Relaxed structures: SnSi2N4

In SnSi2N4, one N atom in 16 (site 2 of 4) was replaced by C or O. All runs used one cell of 28 atoms, in which the atoms and the lattice relaxed.

SnSi2N4 (Cc), relaxed in HSE06 (VASP):
{"group": "Cc", "cell": {"a": 6.644, "b": 9.768, "c": 5.812, "beta": 123.93}, "sites": [["N", "4a", 0.2161, 0.2202, 0.4946], ["N", "4a", 0.3156, 0.2228, 0.0576], ["N", "4a", 0.4772, 0.0061, 0.9164], ["N", "4a", 0.4935, 0.4631, 0.5298], ["Si", "4a", 0.2523, 0.1182, 0.2566], ["Si", "4a", 0.4324, 0.1828, 0.8622], ["Sn", "4a", 0.313, 0.4225, 0.1327]]}

SnSi2N4 (Cc), relaxed in PBEsol (VASP):
{"group": "Cc", "cell": {"a": 6.652, "b": 9.813, "c": 5.827, "beta": 123.81}, "sites": [["N", "4a", 0.2169, 0.2206, 0.4946], ["N", "4a", 0.3145, 0.2223, 0.0567], ["N", "4a", 0.4767, 0.0065, 0.9163], ["N", "4a", 0.4943, 0.4646, 0.53], ["Si", "4a", 0.2523, 0.1181, 0.2571], ["Si", "4a", 0.4331, 0.1832, 0.8619], ["Sn", "4a", 0.3121, 0.4219, 0.1334]]}

C substituting for N (site 2 of 4) in SnSi2N4 (Cc), 1 in 16, spin-polarized, relaxed in HSE06 (VASP):
28
Lattice="-6.663 0.0071 0.0956 -0.0637 -4.9245 4.8128 -0.0741 4.9337 4.822" pbc="T T T"
Sn -5.025 1.724 1.861
N -4.805 -0.234 2.215
N -0.221 -2.064 2.28
N -1.92 0.309 2.457
N -3.292 -2.404 2.791
N -6.541 2.531 2.964
Si -3.373 -0.658 3.104
Si -4.229 -3.626 3.631
Si -0.886 1.29 3.609
Sn -0.078 -1.712 4.189
Sn -3.386 3.26 4.216
N -6.487 0.245 4.635
N -5.2 -2.835 4.745
N -1.846 2.112 4.699
N -3.593 -0.329 4.882
N -0.314 4.675 4.855
N -1.596 -2.516 5.249
C -4.954 2.424 5.272
Si -1.74 -4.241 5.498
Si -5.056 0.599 5.559
Si -2.569 -1.299 6.013
Si -5.989 3.696 6.096
Sn -1.79 1.692 6.612
N -1.502 -0.266 6.959
N -3.544 -2.079 7.114
N -5.312 0.277 7.342
Si -6.764 -0.649 8.006
N -3.201 0.303 9.369

C substituting for N (site 2 of 4) in SnSi2N4 (Cc), 1 in 16, spin-polarized, relaxed in PBEsol (VASP):
28
Lattice="-6.6743 0.0068 0.1032 -0.0694 -4.949 4.8247 -0.0793 4.9599 4.8356" pbc="T T T"
Sn -5.038 1.727 1.875
N -4.818 -0.241 2.228
N -0.221 -2.083 2.287
N -1.923 0.308 2.464
N -3.308 -2.412 2.796
N -6.557 2.547 2.982
Si -3.376 -0.656 3.115
Si -4.245 -3.646 3.641
Si -0.895 1.297 3.619
Sn -0.086 -1.715 4.203
Sn -3.409 3.279 4.241
N -6.507 0.251 4.657
N -1.848 2.138 4.715
N -5.207 -2.838 4.765
N -3.599 -0.326 4.896
N -0.315 4.706 4.868
N -1.609 -2.532 5.265
C -4.975 2.432 5.288
Si -1.743 -4.266 5.512
Si -5.064 0.609 5.576
Si -2.583 -1.305 6.03
Si -6.004 3.708 6.114
Sn -1.805 1.694 6.633
N -1.512 -0.273 6.979
N -3.554 -2.097 7.141
N -5.327 0.277 7.365
Si -6.777 -0.646 8.036
N -3.216 0.309 9.395

C substituting for N (site 2 of 4) in SnSi2N4 (Cc), 1 in 16, spin-polarized, relaxed in r2SCAN (VASP):
28
Lattice="-6.6801 0.0072 0.099 -0.0661 -4.9401 4.8253 -0.0767 4.9491 4.8343" pbc="T T T"
Sn -5.042 1.728 1.869
N -4.816 -0.24 2.222
N -0.221 -2.069 2.283
N -1.926 0.311 2.464
N -3.303 -2.409 2.805
N -6.563 2.542 2.978
Si -3.382 -0.658 3.114
Si -4.241 -3.637 3.643
Si -0.89 1.295 3.618
Sn -0.082 -1.716 4.202
Sn -3.402 3.269 4.232
N -6.504 0.252 4.648
N -1.851 2.118 4.709
N -5.214 -2.845 4.756
N -3.603 -0.331 4.896
N -0.316 4.688 4.867
N -1.605 -2.527 5.268
C -4.971 2.429 5.293
Si -1.746 -4.257 5.512
Si -5.071 0.603 5.575
Si -2.579 -1.304 6.03
Si -6.005 3.705 6.113
Sn -1.8 1.696 6.631
N -1.507 -0.272 6.975
N -3.556 -2.084 7.133
N -5.329 0.279 7.363
Si -6.784 -0.649 8.029
N -3.211 0.308 9.393

O substituting for N (site 2 of 4) in SnSi2N4 (Cc), 1 in 16, spin-polarized, relaxed in HSE06 (VASP):
28
Lattice="-6.5672 -0.0735 0.0965 -0.1225 -4.9807 4.9127 -0.0146 4.8763 4.8074" pbc="T T T"
Si -1.602 0.656 0.693
Sn -4.933 1.617 1.791
N -4.707 -0.348 2.192
N -0.224 -2.104 2.279
N -1.877 0.262 2.473
N -3.212 -2.455 2.895
N -6.404 2.398 2.979
Si -3.306 -0.725 3.147
Si -0.899 1.285 3.611
Si -4.163 -3.672 3.704
Sn -0.141 -1.735 4.195
Sn -3.468 3.27 4.176
N -3.073 -4.649 4.624
N -6.427 0.144 4.675
N -1.928 2.078 4.682
N -5.173 -2.915 4.798
N -3.557 -0.395 4.95
N -0.194 4.556 4.857
N -1.548 -2.595 5.35
O -4.947 2.106 5.509
Si -5.028 0.431 5.649
Si -2.538 -1.4 6.108
Si -5.801 3.487 6.1
Sn -1.742 1.598 6.577
N -1.469 -0.346 7.027
N -3.504 -2.243 7.17
N -5.219 0.142 7.403
Si -6.639 -0.835 8.098

O substituting for N (site 2 of 4) in SnSi2N4 (Cc), 1 in 16, spin-polarized, relaxed in PBEsol (VASP):
28
Lattice="-6.5712 -0.0738 0.1013 -0.1259 -5.0057 4.9376 -0.0178 4.8959 4.8267" pbc="T T T"
Si -1.602 0.654 0.702
Sn -4.947 1.618 1.79
N -4.713 -0.354 2.213
N -0.215 -2.133 2.285
N -1.873 0.255 2.486
N -3.212 -2.464 2.911
N -6.408 2.412 2.999
Si -3.301 -0.727 3.167
Si -0.905 1.294 3.625
Si -4.169 -3.686 3.72
Sn -0.162 -1.738 4.209
Sn -3.501 3.281 4.196
N -3.09 -4.672 4.658
N -6.441 0.15 4.704
N -1.934 2.102 4.699
N -5.175 -2.907 4.818
N -0.192 4.581 4.878
N -3.553 -0.397 4.977
N -1.555 -2.616 5.383
O -4.94 2.114 5.528
Si -5.029 0.424 5.678
Si -2.547 -1.412 6.142
Si -5.808 3.502 6.128
Sn -1.751 1.593 6.596
N -1.477 -0.357 7.069
N -3.504 -2.277 7.21
N -5.22 0.138 7.438
Si -6.64 -0.839 8.144

O substituting for N (site 2 of 4) in SnSi2N4 (Cc), 1 in 16, spin-polarized, relaxed in r2SCAN (VASP):
28
Lattice="-6.5833 -0.0734 0.0989 -0.1242 -4.9972 4.9268 -0.0165 4.8911 4.8198" pbc="T T T"
Si -1.606 0.656 0.695
Sn -4.95 1.621 1.795
N -4.718 -0.354 2.201
N -0.221 -2.112 2.28
N -1.881 0.263 2.48
N -3.221 -2.46 2.907
N -6.422 2.409 2.995
Si -3.314 -0.726 3.157
Si -0.902 1.29 3.621
Si -4.173 -3.682 3.715
Sn -0.149 -1.74 4.206
Sn -3.489 3.278 4.192
N -3.081 -4.66 4.637
N -6.443 0.15 4.689
N -1.934 2.085 4.69
N -5.186 -2.923 4.807
N -0.195 4.57 4.87
N -3.565 -0.397 4.966
N -1.556 -2.608 5.372
O -4.958 2.11 5.528
Si -5.041 0.431 5.666
Si -2.547 -1.407 6.128
Si -5.815 3.498 6.117
Sn -1.75 1.6 6.593
N -1.474 -0.354 7.048
N -3.515 -2.25 7.19
N -5.234 0.144 7.423
Si -6.657 -0.837 8.122
